Relaxed structures: Na2TlNbO4

In Na2TlNbO4, every Na atom was replaced by Li, K or Ag. Each began in the structure of Na2TlNbO4, and the atoms and the lattice relaxed within its symmetry.

Na2TlNbO4 (I-42m), relaxed in LDA (GPAW):
{"group": "I-42m", "cell": {"a": 5.789, "c": 7.319}, "sites": [["Na", "4d", 0, 0.5, 0.25], ["Nb", "2b", 0, 0, 0.5], ["O", "8i", 0.1836, 0.1836, 0.6421], ["Tl", "2a", 0, 0, 0]]}

Na2TlNbO4 (I-42m), relaxed in SCAN (VASP):
{"group": "I-42m", "cell": {"a": 5.87, "c": 7.605}, "sites": [["Na", "4d", 0, 0.5, 0.25], ["Nb", "2b", 0, 0, 0.5], ["O", "8i", 0.1855, 0.1855, 0.6409], ["Tl", "2a", 0, 0, 0]]}

Na2TlNbO4 (I-42m), relaxed in MS-PBEl (VASP):
{"group": "I-42m", "cell": {"a": 5.885, "c": 8.071}, "sites": [["Na", "4d", 0, 0.5, 0.25], ["Nb", "2b", 0, 0, 0.5], ["O", "8i", 0.1834, 0.1834, 0.6314], ["Tl", "2a", 0, 0, 0]]}

Li2TlNbO4 (I-42m), relaxed in PBEsol (VASP):
{"group": "I-42m", "cell": {"a": 5.472, "c": 7.424}, "sites": [["Li", "4d", 0, 0.5, 0.25], ["Nb", "2b", 0, 0, 0.5], ["O", "8i", 0.1913, 0.1913, 0.651], ["Tl", "2a", 0, 0, 0]]}

Li2TlNbO4 (I-42m), relaxed in r2SCAN (VASP):
{"group": "I-42m", "cell": {"a": 5.481, "c": 7.507}, "sites": [["Li", "4d", 0, 0.5, 0.25], ["Nb", "2b", 0, 0, 0.5], ["O", "8i", 0.1906, 0.1906, 0.6503], ["Tl", "2a", 0, 0, 0]]}

Li2TlNbO4 (I-42m), relaxed in MS-PBEl (VASP):
{"group": "I-42m", "cell": {"a": 5.527, "c": 7.651}, "sites": [["Li", "4d", 0, 0.5, 0.25], ["Nb", "2b", 0, 0, 0.5], ["O", "8i", 0.1896, 0.1896, 0.3532], ["Tl", "2a", 0, 0, 0]]}

K2TlNbO4 (I-42m), unstable to distortion according to a learned potential, relaxed in PBEsol (VASP):
{"group": "I-42m", "cell": {"a": 6.675, "c": 7.098}, "sites": [["K", "4d", 0, 0.5, 0.25], ["Nb", "2b", 0, 0, 0.5], ["O", "8i", 0.1598, 0.1598, 0.6524], ["Tl", "2a", 0, 0, 0]]}

K2TlNbO4 (I-42m), unstable to distortion according to a learned potential, relaxed in r2SCAN (VASP):
{"group": "I-42m", "cell": {"a": 6.689, "c": 7.193}, "sites": [["K", "4d", 0, 0.5, 0.25], ["Nb", "2b", 0, 0, 0.5], ["O", "8i", 0.1601, 0.1601, 0.3504], ["Tl", "2a", 0, 0, 0]]}

K2TlNbO4 (I-42m), unstable to distortion according to a learned potential, relaxed in MS-PBEl (VASP):
{"group": "I-42m", "cell": {"a": 6.857, "c": 7.27}, "sites": [["K", "4d", 0, 0.5, 0.25], ["Nb", "2b", 0, 0, 0.5], ["O", "8i", 0.1557, 0.1557, 0.3506], ["Tl", "2a", 0, 0, 0]]}

Ag2TlNbO4 (I-42m), unstable to distortion according to a learned potential, relaxed in PBEsol (VASP):
{"group": "I-42m", "cell": {"a": 5.856, "c": 7.556}, "sites": [["Ag", "4d", 0, 0.5, 0.25], ["Nb", "2b", 0, 0, 0.5], ["O", "8i", 0.183, 0.183, 0.6433], ["Tl", "2a", 0, 0, 0]]}

Ag2TlNbO4 (I-42m), unstable to distortion according to a learned potential, relaxed in r2SCAN (VASP) (doubtful: it relaxed to a cell whose proportions differ from the given one's by over 8%):
{"group": "I-42m", "cell": {"a": 5.945, "c": 7.558}, "sites": [["Ag", "4d", 0, 0.5, 0.25], ["Nb", "2b", 0, 0, 0.5], ["O", "8i", 0.1805, 0.1805, 0.3571], ["Tl", "2a", 0, 0, 0]]}

Ag2TlNbO4 (I-42m), unstable to distortion according to a learned potential, relaxed in LDA (GPAW):
{"group": "I-42m", "cell": {"a": 5.748, "c": 7.469}, "sites": [["Ag", "4d", 0, 0.5, 0.25], ["Nb", "2b", 0, 0, 0.5], ["O", "8i", 0.1837, 0.1837, 0.3573], ["Tl", "2a", 0, 0, 0]]}

Ag2TlNbO4 (I-42m), unstable to distortion according to a learned potential, relaxed in SCAN (VASP) (doubtful: it relaxed to a cell whose proportions differ from the given one's by over 8%):
{"group": "I-42m", "cell": {"a": 5.941, "c": 7.532}, "sites": [["Ag", "4d", 0, 0.5, 0.25], ["Nb", "2b", 0, 0, 0.5], ["O", "8i", 0.1824, 0.1824, 0.3549], ["Tl", "2a", 0, 0, 0]]}

Ag2TlNbO4 (I-42m), unstable to distortion according to a learned potential, relaxed in MS-PBEl (VASP):
{"group": "I-42m", "cell": {"a": 5.909, "c": 8.025}, "sites": [["Ag", "4d", 0, 0.5, 0.25], ["Nb", "2b", 0, 0, 0.5], ["O", "8i", 0.182, 0.182, 0.6342], ["Tl", "2a", 0, 0, 0]]}

Ag2TlNbO4 (I-42m), held on the lattice of Na2TlNbO4, relaxed in HSE06 (VASP):
{"group": "I-42m", "cell": {"a": 5.87, "c": 7.881}, "sites": [["Ag", "4d", 0, 0.5, 0.25], ["Nb", "2b", 0, 0, 0.5], ["O", "8i", 0.182, 0.182, 0.3653], ["Tl", "2a", 0, 0, 0]]}

Ag2TlNbO4 (I-42m), held on the lattice of Na2TlNbO4, relaxed in PBEsol (VASP):
{"group": "I-42m", "cell": {"a": 5.885, "c": 7.542}, "sites": [["Ag", "4d", 0, 0.5, 0.25], ["Nb", "2b", 0, 0, 0.5], ["O", "8i", 0.1821, 0.1821, 0.6438], ["Tl", "2a", 0, 0, 0]]}

Ag2TlNbO4 (I-42m), held on the lattice of Na2TlNbO4, relaxed in r2SCAN (VASP):
{"group": "I-42m", "cell": {"a": 5.883, "c": 7.601}, "sites": [["Ag", "4d", 0, 0.5, 0.25], ["Nb", "2b", 0, 0, 0.5], ["O", "8i", 0.1824, 0.1824, 0.6415], ["Tl", "2a", 0, 0, 0]]}

Ag2TlNbO4 (I-42m), held on the lattice of Na2TlNbO4, relaxed in MS-PBEl (VASP):
{"group": "I-42m", "cell": {"a": 5.884, "c": 8.071}, "sites": [["Ag", "4d", 0, 0.5, 0.25], ["Nb", "2b", 0, 0, 0.5], ["O", "8i", 0.1827, 0.1827, 0.6333], ["Tl", "2a", 0, 0, 0]]}
